Relaxed structures: AgInGa5

In AgInGa5, one Ag atom in 8 was replaced by Mg or Pd. All runs used one cell of 56 atoms, in which the atoms and the lattice relaxed.

AgInGa5 (P4/mmm), relaxed in HSE06:
{"group": "P4/mmm", "cell": {"a": 4.109, "c": 8.376}, "sites": [["Ag", "1a", 0, 0, 0], ["Ga", "1c", 0.5, 0.5, 0], ["Ga", "4i", 0, 0.5, 0.2439], ["In", "1d", 0.5, 0.5, 0.5]]}

Mg substituting for Ag in AgInGa5 (P4/mmm), 1 in 8, relaxed in r2SCAN:
{"group": "I4/mmm", "cell": {"a": 11.515, "c": 16.638}, "sites": [["Ag", "2b", 0, 0, 0.5], ["Ag", "4c", 0, 0.5, 0], ["Ag", "8h", 0.249, 0.249, 0], ["Ga", "8i", 0, 0.251, 0], ["Ga", "8j", 0, 0.2497, 0.5], ["Ga", "16m", 0.125, 0.125, 0.3779], ["Ga", "16m", 0.1261, 0.1261, 0.124], ["Ga", "32o", 0.1242, 0.3742, 0.3779], ["In", "16n", 0, 0.2517, 0.2503], ["Mg", "2a", 0, 0, 0]]}

Mg substituting for Ag in AgInGa5 (P4/mmm), 1 in 8, relaxed in PBEsol:
{"group": "I4/mmm", "cell": {"a": 11.462, "c": 16.613}, "sites": [["Ag", "2b", 0, 0, 0.5], ["Ag", "4c", 0, 0.5, 0], ["Ag", "8h", 0.2488, 0.2488, 0], ["Ga", "8i", 0, 0.2514, 0], ["Ga", "8j", 0, 0.2494, 0.5], ["Ga", "16m", 0.125, 0.125, 0.3782], ["Ga", "16m", 0.1263, 0.1263, 0.1241], ["Ga", "32o", 0.1243, 0.3743, 0.3785], ["In", "16n", 0, 0.2527, 0.2504], ["Mg", "2a", 0, 0, 0]]}

Mg substituting for Ag in AgInGa5 (P4/mmm), 1 in 8, relaxed in HSE06:
{"group": "I4/mmm", "cell": {"a": 11.62, "c": 16.78}, "sites": [["Ag", "2b", 0, 0, 0.5], ["Ag", "4c", 0, 0.5, 0], ["Ag", "8h", 0.249, 0.249, 0], ["Ga", "8i", 0, 0.2507, 0], ["Ga", "8j", 0, 0.2495, 0.5], ["Ga", "16m", 0.125, 0.125, 0.3777], ["Ga", "16m", 0.1261, 0.1261, 0.1244], ["Ga", "32o", 0.1243, 0.3742, 0.3781], ["In", "16n", 0, 0.2526, 0.2504], ["Mg", "2a", 0, 0, 0]]}

Pd substituting for Ag in AgInGa5 (P4/mmm), 1 in 8, relaxed in r2SCAN:
{"group": "I4/mmm", "cell": {"a": 11.503, "c": 16.514}, "sites": [["Ag", "2b", 0, 0, 0.5], ["Ag", "4c", 0, 0.5, 0], ["Ag", "8h", 0.2489, 0.2489, 0.5], ["Ga", "8i", 0, 0.2458, 0], ["Ga", "8j", 0, 0.2508, 0.5], ["Ga", "16m", 0.1223, 0.1223, 0.1193], ["Ga", "16m", 0.125, 0.125, 0.3781], ["Ga", "32o", 0.1244, 0.3738, 0.1223], ["In", "16n", 0, 0.2479, 0.2495], ["Pd", "2a", 0, 0, 0]]}

Pd substituting for Ag in AgInGa5 (P4/mmm), 1 in 8, relaxed in PBEsol:
{"group": "I4/mmm", "cell": {"a": 11.438, "c": 16.546}, "sites": [["Ag", "2b", 0, 0, 0.5], ["Ag", "4c", 0, 0.5, 0], ["Ag", "8h", 0.2489, 0.2489, 0.5], ["Ga", "8i", 0, 0.2471, 0], ["Ga", "8j", 0, 0.2509, 0.5], ["Ga", "16m", 0.1225, 0.1225, 0.1183], ["Ga", "16m", 0.1249, 0.1249, 0.3788], ["Ga", "32o", 0.1245, 0.3742, 0.1219], ["In", "16n", 0, 0.2468, 0.2492], ["Pd", "2a", 0, 0, 0]]}

Pd substituting for Ag in AgInGa5 (P4/mmm), 1 in 8, relaxed in HSE06:
{"group": "I4/mmm", "cell": {"a": 11.602, "c": 16.671}, "sites": [["Ag", "2b", 0, 0, 0.5], ["Ag", "4c", 0, 0.5, 0], ["Ag", "8h", 0.2488, 0.2488, 0.5], ["Ga", "8i", 0, 0.2475, 0], ["Ga", "8j", 0, 0.2513, 0.5], ["Ga", "16m", 0.1221, 0.1221, 0.1179], ["Ga", "16m", 0.125, 0.125, 0.3785], ["Ga", "32o", 0.1245, 0.374, 0.1229], ["In", "16n", 0, 0.2452, 0.2489], ["Pd", "2a", 0, 0, 0]]}
